Relaxed structures: FeCoGa2

One point defect at a time was put into FeCoGa2: Fe vacancy; Ga vacancy. The perfect cell has 32 atoms. Its lattice was held, and the atoms relaxed.

FeCoGa2 (P4/mmm), spin-polarized, relaxed in r2SCAN:
{"group": "P4/mmm", "cell": {"a": 4.08, "c": 2.917}, "sites": [["Co", "1c", 0.5, 0.5, 0], ["Fe", "1a", 0, 0, 0], ["Ga", "2e", 0, 0.5, 0.5]]}

FeCoGa2 (P4/mmm), spin-polarized, relaxed in PBEsol:
{"group": "P4/mmm", "cell": {"a": 4.019, "c": 2.847}, "sites": [["Co", "1c", 0.5, 0.5, 0], ["Fe", "1a", 0, 0, 0], ["Ga", "2e", 0, 0.5, 0.5]]}

A neutral Fe vacancy in FeCoGa2 (P4/mmm), 32-atom cell, spin-polarized, relaxed in PBEsol:
{"group": "I4/mmm", "cell": {"a": 8.037, "c": 11.387}, "sites": [["Co", "8f", 0.25, 0.25, 0.25], ["Co", "8h", 0.2464, 0.2464, 0.5], ["Fe", "2b", 0, 0, 0.5], ["Fe", "4c", 0, 0.5, 0], ["Fe", "4d", 0, 0.5, 0.25], ["Fe", "4e", 0, 0, 0.2528], ["Ga", "16n", 0, 0.2445, 0.1221], ["Ga", "16n", 0, 0.2523, 0.3738]]}

A neutral Ga vacancy in FeCoGa2 (P4/mmm), 32-atom cell, spin-polarized, relaxed in r2SCAN:
{"group": "Immm", "cell": {"a": 8.159, "b": 8.159, "c": 11.667}, "sites": [["Co", "8l", 0, 0.2437, 0.132], ["Co", "8l", 0, 0.2514, 0.3801], ["Fe", "8m", 0.2065, 0, 0.1087], ["Fe", "8m", 0.2353, 0.5, 0.1308], ["Ga", "2b", 0, 0.5, 0.5], ["Ga", "2c", 0, 0, 0.5], ["Ga", "2d", 0, 0.5, 0], ["Ga", "4i", 0, 0, 0.2643], ["Ga", "4j", 0, 0.5, 0.2658], ["Ga", "8k", 0.25, 0.25, 0.25], ["Ga", "8n", 0.2463, 0.2616, 0]]}

A neutral Ga vacancy in FeCoGa2 (P4/mmm), 32-atom cell, spin-polarized, relaxed in PBEsol:
{"group": "Immm", "cell": {"a": 8.037, "b": 8.037, "c": 11.387}, "sites": [["Co", "8l", 0, 0.2496, 0.1261], ["Co", "8l", 0, 0.2506, 0.3757], ["Fe", "8m", 0.241, 0, 0.1134], ["Fe", "8m", 0.2486, 0, 0.3712], ["Ga", "2b", 0, 0.5, 0.5], ["Ga", "2c", 0, 0, 0.5], ["Ga", "2d", 0, 0.5, 0], ["Ga", "4i", 0, 0, 0.2458], ["Ga", "4j", 0, 0.5, 0.2511], ["Ga", "8k", 0.25, 0.25, 0.25], ["Ga", "8n", 0.2443, 0.2568, 0]]}
